Relaxed structures: WMo2VSe8

In WMo2VSe8, every V atom was replaced by Ti, Nb, Sn or Ta. Each began in the structure of WMo2VSe8, and the atoms and the lattice relaxed within its symmetry.

WMo2VSe8 (P3m1), spin-polarized, relaxed in vdW-DF2 (VASP):
{"group": "P3m1", "cell": {"a": 3.452, "c": 27.217}, "sites": [["Mo", "1a", 0, 0, 0.1249], ["Mo", "1b", "1/3", "2/3", 0.8739], ["Se", "1a", 0, 0, 0.3137], ["Se", "1a", 0, 0, 0.4385], ["Se", "1a", 0, 0, 0.8117], ["Se", "1a", 0, 0, 0.9362], ["Se", "1b", "1/3", "2/3", 0.0626], ["Se", "1b", "1/3", "2/3", 0.1871], ["Se", "1b", "1/3", "2/3", 0.5656], ["Se", "1b", "1/3", "2/3", 0.6847], ["V", "1a", 0, 0, 0.6252], ["W", "1b", "1/3", "2/3", 0.3761]]}

WMo2VSe8 (P3m1), spin-polarized, relaxed in r2SCAN+D3(BJ) (our DFT code):
{"group": "P3m1", "cell": {"a": 3.306, "c": 25.916}, "sites": [["Mo", "1a", 0, 0, 0.1248], ["Mo", "1b", "1/3", "2/3", 0.874], ["Se", "1a", 0, 0, 0.3119], ["Se", "1a", 0, 0, 0.4401], ["Se", "1a", 0, 0, 0.8101], ["Se", "1a", 0, 0, 0.9378], ["Se", "1b", "1/3", "2/3", 0.0609], ["Se", "1b", "1/3", "2/3", 0.1886], ["Se", "1b", "1/3", "2/3", 0.5641], ["Se", "1b", "1/3", "2/3", 0.6865], ["V", "1a", 0, 0, 0.6253], ["W", "1b", "1/3", "2/3", 0.376]]}

WMo2VSe8 (P3m1), spin-polarized, relaxed in HSE06+D3(BJ) (our DFT code):
{"group": "P3m1", "cell": {"a": 3.238, "c": 24.894}, "sites": [["Mo", "1a", 0, 0, 0.1247], ["Mo", "1b", "1/3", "2/3", 0.8741], ["Se", "1a", 0, 0, 0.3091], ["Se", "1a", 0, 0, 0.4431], ["Se", "1a", 0, 0, 0.8077], ["Se", "1a", 0, 0, 0.9405], ["Se", "1b", "1/3", "2/3", 0.0583], ["Se", "1b", "1/3", "2/3", 0.1911], ["Se", "1b", "1/3", "2/3", 0.5616], ["Se", "1b", "1/3", "2/3", 0.6886], ["V", "1a", 0, 0, 0.6251], ["W", "1b", "1/3", "2/3", 0.3761]]}

WMo2TiSe8 (P3m1), relaxed in vdW-DF2 (VASP):
{"group": "P3m1", "cell": {"a": 3.486, "c": 27.168}, "sites": [["Mo", "1a", 0, 0, 0.1249], ["Mo", "1b", "1/3", "2/3", 0.8749], ["Se", "1a", 0, 0, 0.313], ["Se", "1a", 0, 0, 0.4372], ["Se", "1a", 0, 0, 0.8129], ["Se", "1a", 0, 0, 0.9368], ["Se", "1b", "1/3", "2/3", 0.0629], ["Se", "1b", "1/3", "2/3", 0.1868], ["Se", "1b", "1/3", "2/3", 0.5639], ["Se", "1b", "1/3", "2/3", 0.6864], ["Ti", "1a", 0, 0, 0.6252], ["W", "1b", "1/3", "2/3", 0.3751]]}

WMo2TiSe8 (P3m1), relaxed in HSE06+D3(BJ) (our DFT code):
{"group": "P3m1", "cell": {"a": 3.274, "c": 24.875}, "sites": [["Mo", "1a", 0, 0, 0.1248], ["Mo", "1b", "1/3", "2/3", 0.8753], ["Se", "1a", 0, 0, 0.3082], ["Se", "1a", 0, 0, 0.4412], ["Se", "1a", 0, 0, 0.8094], ["Se", "1a", 0, 0, 0.9412], ["Se", "1b", "1/3", "2/3", 0.0589], ["Se", "1b", "1/3", "2/3", 0.1907], ["Se", "1b", "1/3", "2/3", 0.5598], ["Se", "1b", "1/3", "2/3", 0.6907], ["Ti", "1a", 0, 0, 0.6252], ["W", "1b", "1/3", "2/3", 0.3746]]}

WMo2NbSe8 (P3m1), relaxed in rVV10 (our DFT code):
{"group": "P3m1", "cell": {"a": 3.392, "c": 26.157}, "sites": [["Mo", "1a", 0, 0, 0.1247], ["Mo", "1b", "1/3", "2/3", 0.8756], ["Nb", "1a", 0, 0, 0.6254], ["Se", "1a", 0, 0, 0.3101], ["Se", "1a", 0, 0, 0.4386], ["Se", "1a", 0, 0, 0.8116], ["Se", "1a", 0, 0, 0.9396], ["Se", "1b", "1/3", "2/3", 0.0607], ["Se", "1b", "1/3", "2/3", 0.1887], ["Se", "1b", "1/3", "2/3", 0.5591], ["Se", "1b", "1/3", "2/3", 0.6916], ["W", "1b", "1/3", "2/3", 0.3743]]}

WMo2NbSe8 (P3m1), relaxed in vdW-DF2 (VASP):
{"group": "P3m1", "cell": {"a": 3.484, "c": 27.26}, "sites": [["Mo", "1a", 0, 0, 0.1249], ["Mo", "1b", "1/3", "2/3", 0.8754], ["Nb", "1a", 0, 0, 0.6252], ["Se", "1a", 0, 0, 0.3126], ["Se", "1a", 0, 0, 0.4364], ["Se", "1a", 0, 0, 0.8136], ["Se", "1a", 0, 0, 0.9372], ["Se", "1b", "1/3", "2/3", 0.0631], ["Se", "1b", "1/3", "2/3", 0.1866], ["Se", "1b", "1/3", "2/3", 0.5615], ["Se", "1b", "1/3", "2/3", 0.6889], ["W", "1b", "1/3", "2/3", 0.3745]]}

WMo2NbSe8 (P3m1), relaxed in r2SCAN+D3(BJ) (our DFT code):
{"group": "P3m1", "cell": {"a": 3.339, "c": 25.916}, "sites": [["Mo", "1a", 0, 0, 0.1247], ["Mo", "1b", "1/3", "2/3", 0.8753], ["Nb", "1a", 0, 0, 0.6254], ["Se", "1a", 0, 0, 0.311], ["Se", "1a", 0, 0, 0.4382], ["Se", "1a", 0, 0, 0.8119], ["Se", "1a", 0, 0, 0.9387], ["Se", "1b", "1/3", "2/3", 0.0613], ["Se", "1b", "1/3", "2/3", 0.1881], ["Se", "1b", "1/3", "2/3", 0.5597], ["Se", "1b", "1/3", "2/3", 0.6911], ["W", "1b", "1/3", "2/3", 0.3746]]}

WMo2NbSe8 (P3m1), relaxed in HSE06+D3(BJ) (our DFT code):
{"group": "P3m1", "cell": {"a": 3.27, "c": 24.897}, "sites": [["Mo", "1a", 0, 0, 0.1247], ["Mo", "1b", "1/3", "2/3", 0.8755], ["Nb", "1a", 0, 0, 0.6253], ["Se", "1a", 0, 0, 0.308], ["Se", "1a", 0, 0, 0.4409], ["Se", "1a", 0, 0, 0.8096], ["Se", "1a", 0, 0, 0.9414], ["Se", "1b", "1/3", "2/3", 0.0588], ["Se", "1b", "1/3", "2/3", 0.1907], ["Se", "1b", "1/3", "2/3", 0.5569], ["Se", "1b", "1/3", "2/3", 0.6937], ["W", "1b", "1/3", "2/3", 0.3745]]}

WMo2SnSe8 (P3m1), relaxed in vdW-DF2 (VASP):
{"group": "P3m1", "cell": {"a": 3.511, "c": 28.032}, "sites": [["Mo", "1a", 0, 0, 0.1248], ["Mo", "1b", "1/3", "2/3", 0.8833], ["Se", "1a", 0, 0, 0.3067], ["Se", "1a", 0, 0, 0.4265], ["Se", "1a", 0, 0, 0.8235], ["Se", "1a", 0, 0, 0.9431], ["Se", "1b", "1/3", "2/3", 0.065], ["Se", "1b", "1/3", "2/3", 0.1846], ["Se", "1b", "1/3", "2/3", 0.5498], ["Se", "1b", "1/3", "2/3", 0.7007], ["Sn", "1a", 0, 0, 0.6253], ["W", "1b", "1/3", "2/3", 0.3667]]}

WMo2SnSe8 (P3m1), relaxed in r2SCAN+D3(BJ) (our DFT code):
{"group": "P3m1", "cell": {"a": 3.405, "c": 25.996}, "sites": [["Mo", "1a", 0, 0, 0.1246], ["Mo", "1b", "1/3", "2/3", 0.8777], ["Se", "1a", 0, 0, 0.3096], ["Se", "1a", 0, 0, 0.4348], ["Se", "1a", 0, 0, 0.8152], ["Se", "1a", 0, 0, 0.9401], ["Se", "1b", "1/3", "2/3", 0.0622], ["Se", "1b", "1/3", "2/3", 0.187], ["Se", "1b", "1/3", "2/3", 0.5566], ["Se", "1b", "1/3", "2/3", 0.6944], ["Sn", "1a", 0, 0, 0.6255], ["W", "1b", "1/3", "2/3", 0.3722]]}

WMo2SnSe8 (P3m1), relaxed in HSE06+D3(BJ) (our DFT code):
{"group": "P3m1", "cell": {"a": 3.312, "c": 25.309}, "sites": [["Mo", "1a", 0, 0, 0.1247], ["Mo", "1b", "1/3", "2/3", 0.8802], ["Se", "1a", 0, 0, 0.3048], ["Se", "1a", 0, 0, 0.4345], ["Se", "1a", 0, 0, 0.8159], ["Se", "1a", 0, 0, 0.9445], ["Se", "1b", "1/3", "2/3", 0.0604], ["Se", "1b", "1/3", "2/3", 0.189], ["Se", "1b", "1/3", "2/3", 0.5518], ["Se", "1b", "1/3", "2/3", 0.6991], ["Sn", "1a", 0, 0, 0.6254], ["W", "1b", "1/3", "2/3", 0.3697]]}

WMo2TaSe8 (P3m1), relaxed in rVV10 (our DFT code):
{"group": "P3m1", "cell": {"a": 3.392, "c": 26.179}, "sites": [["Mo", "1a", 0, 0, 0.1248], ["Mo", "1b", "1/3", "2/3", 0.8758], ["Se", "1a", 0, 0, 0.31], ["Se", "1a", 0, 0, 0.4384], ["Se", "1a", 0, 0, 0.8118], ["Se", "1a", 0, 0, 0.9397], ["Se", "1b", "1/3", "2/3", 0.0608], ["Se", "1b", "1/3", "2/3", 0.1887], ["Se", "1b", "1/3", "2/3", 0.5593], ["Se", "1b", "1/3", "2/3", 0.6913], ["Ta", "1a", 0, 0, 0.6253], ["W", "1b", "1/3", "2/3", 0.3742]]}

WMo2TaSe8 (P3m1), relaxed in vdW-DF2 (VASP):
{"group": "P3m1", "cell": {"a": 3.483, "c": 27.278}, "sites": [["Mo", "1a", 0, 0, 0.1249], ["Mo", "1b", "1/3", "2/3", 0.8756], ["Se", "1a", 0, 0, 0.3125], ["Se", "1a", 0, 0, 0.4362], ["Se", "1a", 0, 0, 0.8139], ["Se", "1a", 0, 0, 0.9373], ["Se", "1b", "1/3", "2/3", 0.0631], ["Se", "1b", "1/3", "2/3", 0.1866], ["Se", "1b", "1/3", "2/3", 0.5617], ["Se", "1b", "1/3", "2/3", 0.6887], ["Ta", "1a", 0, 0, 0.6252], ["W", "1b", "1/3", "2/3", 0.3743]]}

WMo2TaSe8 (P3m1), relaxed in r2SCAN+D3(BJ) (our DFT code):
{"group": "P3m1", "cell": {"a": 3.339, "c": 25.953}, "sites": [["Mo", "1a", 0, 0, 0.1247], ["Mo", "1b", "1/3", "2/3", 0.8756], ["Se", "1a", 0, 0, 0.3108], ["Se", "1a", 0, 0, 0.4379], ["Se", "1a", 0, 0, 0.8123], ["Se", "1a", 0, 0, 0.9389], ["Se", "1b", "1/3", "2/3", 0.0614], ["Se", "1b", "1/3", "2/3", 0.188], ["Se", "1b", "1/3", "2/3", 0.56], ["Se", "1b", "1/3", "2/3", 0.6906], ["Ta", "1a", 0, 0, 0.6253], ["W", "1b", "1/3", "2/3", 0.3743]]}

WMo2TaSe8 (P3m1), relaxed in HSE06+D3(BJ) (our DFT code):
{"group": "P3m1", "cell": {"a": 3.274, "c": 24.911}, "sites": [["Mo", "1a", 0, 0, 0.1248], ["Mo", "1b", "1/3", "2/3", 0.8757], ["Se", "1a", 0, 0, 0.3078], ["Se", "1a", 0, 0, 0.4406], ["Se", "1a", 0, 0, 0.8099], ["Se", "1a", 0, 0, 0.9416], ["Se", "1b", "1/3", "2/3", 0.0589], ["Se", "1b", "1/3", "2/3", 0.1906], ["Se", "1b", "1/3", "2/3", 0.557], ["Se", "1b", "1/3", "2/3", 0.6936], ["Ta", "1a", 0, 0, 0.6253], ["W", "1b", "1/3", "2/3", 0.3742]]}

WMo2SnSe8 (P3m1), held on the lattice of WMo2VSe8, relaxed in rVV10 (our DFT code):
{"group": "P3m1", "cell": {"a": 3.36, "c": 26.109}, "sites": [["Mo", "1a", 0, 0, 0.1247], ["Mo", "1b", "1/3", "2/3", 0.8832], ["Se", "1a", 0, 0, 0.3021], ["Se", "1a", 0, 0, 0.4311], ["Se", "1a", 0, 0, 0.8191], ["Se", "1a", 0, 0, 0.9474], ["Se", "1b", "1/3", "2/3", 0.0605], ["Se", "1b", "1/3", "2/3", 0.1889], ["Se", "1b", "1/3", "2/3", 0.5457], ["Se", "1b", "1/3", "2/3", 0.7052], ["Sn", "1a", 0, 0, 0.6254], ["W", "1b", "1/3", "2/3", 0.3667]]}

WMo2SnSe8 (P3m1), held on the lattice of WMo2VSe8, relaxed in vdW-DF2 (VASP):
{"group": "P3m1", "cell": {"a": 3.452, "c": 27.222}, "sites": [["Mo", "1a", 0, 0, 0.1248], ["Mo", "1b", "1/3", "2/3", 0.8835], ["Se", "1a", 0, 0, 0.3043], ["Se", "1a", 0, 0, 0.4286], ["Se", "1a", 0, 0, 0.8216], ["Se", "1a", 0, 0, 0.9455], ["Se", "1b", "1/3", "2/3", 0.0628], ["Se", "1b", "1/3", "2/3", 0.1867], ["Se", "1b", "1/3", "2/3", 0.5471], ["Se", "1b", "1/3", "2/3", 0.7034], ["Sn", "1a", 0, 0, 0.6253], ["W", "1b", "1/3", "2/3", 0.3665]]}

WMo2SnSe8 (P3m1), held on the lattice of WMo2VSe8, relaxed in r2SCAN+D3(BJ) (our DFT code):
{"group": "P3m1", "cell": {"a": 3.306, "c": 25.915}, "sites": [["Mo", "1a", 0, 0, 0.1247], ["Mo", "1b", "1/3", "2/3", 0.8804], ["Se", "1a", 0, 0, 0.3055], ["Se", "1a", 0, 0, 0.4334], ["Se", "1a", 0, 0, 0.8168], ["Se", "1a", 0, 0, 0.9441], ["Se", "1b", "1/3", "2/3", 0.061], ["Se", "1b", "1/3", "2/3", 0.1883], ["Se", "1b", "1/3", "2/3", 0.5519], ["Se", "1b", "1/3", "2/3", 0.699], ["Sn", "1a", 0, 0, 0.6254], ["W", "1b", "1/3", "2/3", 0.3695]]}

WMo2SnSe8 (P3m1), held on the lattice of WMo2VSe8, relaxed in HSE06+D3(BJ) (our DFT code):
{"group": "P3m1", "cell": {"a": 3.238, "c": 24.892}, "sites": [["Mo", "1a", 0, 0, 0.1246], ["Mo", "1b", "1/3", "2/3", 0.8809], ["Se", "1a", 0, 0, 0.3024], ["Se", "1a", 0, 0, 0.4358], ["Se", "1a", 0, 0, 0.8148], ["Se", "1a", 0, 0, 0.947], ["Se", "1b", "1/3", "2/3", 0.0585], ["Se", "1b", "1/3", "2/3", 0.1907], ["Se", "1b", "1/3", "2/3", 0.5486], ["Se", "1b", "1/3", "2/3", 0.7022], ["Sn", "1a", 0, 0, 0.6254], ["W", "1b", "1/3", "2/3", 0.3691]]}
